Relaxed structures: LuMn6Sn6

In LuMn6Sn6, one Sn atom in 18 (site 2 of 3) was replaced by Sb or Pb. All runs used one cell of 39 atoms, in which the atoms and the lattice relaxed.

LuMn6Sn6 (P6/mmm), spin-polarized, relaxed in r2SCAN:
{"group": "P6/mmm", "cell": {"a": 5.645, "c": 9.145}, "sites": [["Lu", "1a", 0, 0, 0], ["Mn", "6i", 0, 0.5, 0.2462], ["Sn", "2c", "1/3", "2/3", 0], ["Sn", "2d", "1/3", "2/3", 0.5], ["Sn", "2e", 0, 0, 0.3331]]}

Sb substituting for Sn (site 2 of 3) in LuMn6Sn6 (P6/mmm), 1 in 18, spin-polarized, relaxed in r2SCAN:
{"group": "P-62m", "cell": {"a": 9.778, "c": 9.124}, "sites": [["Lu", "3f", 0, 0.3333, 0], ["Mn", "6i", 0, 0.8333, 0.248], ["Mn", "12l", 0.1672, 0.6677, 0.2461], ["Sb", "1b", 0, 0, 0.5], ["Sn", "1a", 0, 0, 0], ["Sn", "2c", "1/3", "2/3", 0], ["Sn", "2d", "1/3", "2/3", 0.5], ["Sn", "3f", 0, 0.6671, 0], ["Sn", "3g", 0, 0.6608, 0.5], ["Sn", "6i", 0, 0.3341, 0.3327]]}

Sb substituting for Sn (site 2 of 3) in LuMn6Sn6 (P6/mmm), 1 in 18, spin-polarized, relaxed in PBEsol:
{"group": "P-62m", "cell": {"a": 9.274, "c": 8.797}, "sites": [["Lu", "3f", 0, 0.3338, 0], ["Mn", "6i", 0, 0.8342, 0.2498], ["Mn", "12l", 0.167, 0.6676, 0.2478], ["Sb", "1b", 0, 0, 0.5], ["Sn", "1a", 0, 0, 0], ["Sn", "2c", "1/3", "2/3", 0], ["Sn", "2d", "1/3", "2/3", 0.5], ["Sn", "3f", 0, 0.6676, 0], ["Sn", "3g", 0, 0.6637, 0.5], ["Sn", "6i", 0, 0.3345, 0.3321]]}

Pb substituting for Sn (site 2 of 3) in LuMn6Sn6 (P6/mmm), 1 in 18, spin-polarized, relaxed in r2SCAN:
{"group": "P-62m", "cell": {"a": 9.803, "c": 9.173}, "sites": [["Lu", "3f", 0, 0.332, 0], ["Mn", "6i", 0, 0.8312, 0.2422], ["Mn", "12l", 0.1664, 0.6654, 0.2462], ["Pb", "1b", 0, 0, 0.5], ["Sn", "1a", 0, 0, 0], ["Sn", "2c", "1/3", "2/3", 0], ["Sn", "2d", "1/3", "2/3", 0.5], ["Sn", "3f", 0, 0.6635, 0], ["Sn", "3g", 0, 0.6644, 0.5], ["Sn", "6i", 0, 0.3334, 0.3326]]}

Pb substituting for Sn (site 2 of 3) in LuMn6Sn6 (P6/mmm), 1 in 18, spin-polarized, relaxed in PBEsol:
{"group": "P-62m", "cell": {"a": 9.278, "c": 8.833}, "sites": [["Lu", "3f", 0, 0.3325, 0], ["Mn", "6i", 0, 0.8315, 0.2454], ["Mn", "12l", 0.1667, 0.6664, 0.2477], ["Pb", "1b", 0, 0, 0.5], ["Sn", "1a", 0, 0, 0], ["Sn", "2c", "1/3", "2/3", 0], ["Sn", "2d", "1/3", "2/3", 0.5], ["Sn", "3f", 0, 0.6652, 0], ["Sn", "3g", 0, 0.6641, 0.5], ["Sn", "6i", 0, 0.3336, 0.3312]]}
